Relaxed structures: RbBrF2

Shear strain was applied to RbBrF2 between [0001] and [1-100]. The strain is the decrease of the right angle between them, in hundredths of a radian. Indices refer to the conventional cell of the ordered crystal (P63/mmc). Only the atoms relaxed in the strained cells.

RbBrF2 (P63/mmc), relaxed in LDA (VASP):
{"group": "P6_3/mmc", "cell": {"a": 4.409, "c": 11.624}, "sites": [["Br", "2c", "1/3", "2/3", 0.25], ["F", "4f", "1/3", "2/3", 0.0813], ["Rb", "2a", 0, 0, 0]]}

RbBrF2 (P63/mmc), relaxed in vdW-DF3-opt2 (Quantum ESPRESSO):
{"group": "P6_3/mmc", "cell": {"a": 4.517, "c": 12.11}, "sites": [["Br", "2c", "1/3", "2/3", 0.25], ["F", "4f", "1/3", "2/3", 0.0847], ["Rb", "2a", 0, 0, 0]]}

RbBrF2 (P63/mmc), +0.75% shear strain between [0001] and [1-100], relaxed in r2SCAN (our DFT code):
{"group": "C2/m", "cell": {"a": 7.983, "b": 4.609, "c": 11.751, "beta": 90.43}, "sites": [["Br", "4i", 0.1667, 0.5, 0.25], ["F", "4i", 0.1656, 0.5, 0.4182], ["F", "4i", 0.1677, 0.5, 0.0818], ["Rb", "2a", 0, 0, 0], ["Rb", "2c", 0, 0, 0.5]]}

RbBrF2 (P63/mmc), +0.75% shear strain between [0001] and [1-100], relaxed in PBEsol (our DFT code):
{"group": "C2/m", "cell": {"a": 7.9, "b": 4.561, "c": 11.979, "beta": 90.43}, "sites": [["Br", "4i", 0.1667, 0.5, 0.25], ["F", "4i", 0.1655, 0.5, 0.415], ["F", "4i", 0.1679, 0.5, 0.085], ["Rb", "2a", 0, 0, 0], ["Rb", "2c", 0, 0, 0.5]]}

RbBrF2 (P63/mmc), +0.75% shear strain between [0001] and [1-100], relaxed in LDA (VASP):
{"group": "C2/m", "cell": {"a": 7.637, "b": 4.409, "c": 11.623, "beta": 90.43}, "sites": [["Br", "4i", 0.1667, 0.5, 0.25], ["F", "4i", 0.1655, 0.5, 0.4187], ["F", "4i", 0.1678, 0.5, 0.0813], ["Rb", "2a", 0, 0, 0], ["Rb", "2c", 0, 0, 0.5]]}

RbBrF2 (P63/mmc), +0.75% shear strain between [0001] and [1-100], relaxed in vdW-DF3-opt2 (Quantum ESPRESSO):
{"group": "C2/m", "cell": {"a": 7.824, "b": 4.517, "c": 12.11, "beta": 90.43}, "sites": [["Br", "4i", 0.1667, 0.5, 0.25], ["F", "4i", 0.1654, 0.5, 0.4153], ["F", "4i", 0.1679, 0.5, 0.0847], ["Rb", "2a", 0, 0, 0], ["Rb", "2c", 0, 0, 0.5]]}

RbBrF2 (P63/mmc), +1.5% shear strain between [0001] and [1-100], relaxed in r2SCAN (our DFT code):
{"group": "C2/m", "cell": {"a": 7.983, "b": 4.609, "c": 11.751, "beta": 90.86}, "sites": [["Br", "4i", 0.1666, 0.5, 0.25], ["F", "4i", 0.1645, 0.5, 0.4182], ["F", "4i", 0.1688, 0.5, 0.0818], ["Rb", "2a", 0, 0, 0], ["Rb", "2c", 0, 0, 0.5]]}

RbBrF2 (P63/mmc), +1.5% shear strain between [0001] and [1-100], relaxed in PBEsol (our DFT code):
{"group": "C2/m", "cell": {"a": 7.9, "b": 4.561, "c": 11.979, "beta": 90.86}, "sites": [["Br", "4i", 0.1667, 0.5, 0.25], ["F", "4i", 0.1644, 0.5, 0.415], ["F", "4i", 0.169, 0.5, 0.085], ["Rb", "2a", 0, 0, 0], ["Rb", "2c", 0, 0, 0.5]]}

RbBrF2 (P63/mmc), +1.5% shear strain between [0001] and [1-100], relaxed in LDA (VASP):
{"group": "C2/m", "cell": {"a": 7.637, "b": 4.409, "c": 11.623, "beta": 90.86}, "sites": [["Br", "4i", 0.1667, 0.5, 0.25], ["F", "4i", 0.1643, 0.5, 0.4187], ["F", "4i", 0.169, 0.5, 0.0813], ["Rb", "2a", 0, 0, 0], ["Rb", "2c", 0, 0, 0.5]]}

RbBrF2 (P63/mmc), +1.5% shear strain between [0001] and [1-100], relaxed in vdW-DF3-opt2 (Quantum ESPRESSO):
{"group": "C2/m", "cell": {"a": 7.824, "b": 4.517, "c": 12.11, "beta": 90.86}, "sites": [["Br", "4i", 0.1667, 0.5, 0.25], ["F", "4i", 0.1642, 0.5, 0.4153], ["F", "4i", 0.1692, 0.5, 0.0847], ["Rb", "2a", 0, 0, 0], ["Rb", "2c", 0, 0, 0.5]]}

RbBrF2 (P63/mmc), +2.25% shear strain between [0001] and [1-100], relaxed in r2SCAN (our DFT code):
{"group": "C2/m", "cell": {"a": 7.983, "b": 4.609, "c": 11.752, "beta": 91.29}, "sites": [["Br", "4i", 0.1666, 0.5, 0.25], ["F", "4i", 0.1634, 0.5, 0.4181], ["F", "4i", 0.1699, 0.5, 0.0819], ["Rb", "2a", 0, 0, 0], ["Rb", "2c", 0, 0, 0.5]]}

RbBrF2 (P63/mmc), +2.25% shear strain between [0001] and [1-100], relaxed in PBEsol (our DFT code):
{"group": "C2/m", "cell": {"a": 7.9, "b": 4.561, "c": 11.979, "beta": 91.29}, "sites": [["Br", "4i", 0.1667, 0.5, 0.25], ["F", "4i", 0.1632, 0.5, 0.4149], ["F", "4i", 0.1701, 0.5, 0.0851], ["Rb", "2a", 0, 0, 0], ["Rb", "2c", 0, 0, 0.5]]}

RbBrF2 (P63/mmc), +2.25% shear strain between [0001] and [1-100], relaxed in LDA (VASP):
{"group": "C2/m", "cell": {"a": 7.638, "b": 4.409, "c": 11.623, "beta": 91.29}, "sites": [["Br", "4i", 0.1666, 0.5, 0.25], ["F", "4i", 0.1631, 0.5, 0.4187], ["F", "4i", 0.1702, 0.5, 0.0813], ["Rb", "2a", 0, 0, 0], ["Rb", "2c", 0, 0, 0.5]]}

RbBrF2 (P63/mmc), +2.25% shear strain between [0001] and [1-100], relaxed in vdW-DF3-opt2 (Quantum ESPRESSO):
{"group": "C2/m", "cell": {"a": 7.825, "b": 4.517, "c": 12.111, "beta": 91.29}, "sites": [["Br", "4i", 0.1667, 0.5, 0.2499], ["F", "4i", 0.1629, 0.5, 0.4152], ["F", "4i", 0.1704, 0.5, 0.0847], ["Rb", "2a", 0, 0, 0], ["Rb", "2c", 0, 0, 0.5]]}
